Relaxed structures: Ni3Pt

Biaxial strain was applied to Ni3Pt in the (001) plane. Positive strain is tensile. The atoms and the rest of the lattice relaxed, so that the only stress is the imposed one.

Ni3Pt (Pm-3m), +0.75% biaxial strain in the (001) plane, spin-polarized, relaxed in PBE (VASP):
{"group": "P4/mmm", "cell": {"a": 3.681, "c": 3.623}, "sites": [["Ni", "1c", 0.5, 0.5, 0], ["Ni", "2e", 0, 0.5, 0.5], ["Pt", "1a", 0, 0, 0]]}

Ni3Pt (Pm-3m), +1.5% biaxial strain in the (001) plane, spin-polarized, relaxed in PBE (VASP):
{"group": "P4/mmm", "cell": {"a": 3.709, "c": 3.591}, "sites": [["Ni", "1c", 0.5, 0.5, 0], ["Ni", "2e", 0, 0.5, 0.5], ["Pt", "1a", 0, 0, 0]]}

Ni3Pt (Pm-3m), +2.25% biaxial strain in the (001) plane, spin-polarized, relaxed in PBE (VASP):
{"group": "P4/mmm", "cell": {"a": 3.736, "c": 3.558}, "sites": [["Ni", "1c", 0.5, 0.5, 0], ["Ni", "2e", 0, 0.5, 0.5], ["Pt", "1a", 0, 0, 0]]}

Ni3Pt (Pm-3m), +2.25% biaxial strain in the (001) plane, other dimensions held, spin-polarized, relaxed in PBE (VASP):
{"group": "P4/mmm", "cell": {"a": 3.736, "c": 3.654}, "sites": [["Ni", "1c", 0.5, 0.5, 0], ["Ni", "2e", 0, 0.5, 0.5], ["Pt", "1a", 0, 0, 0]]}
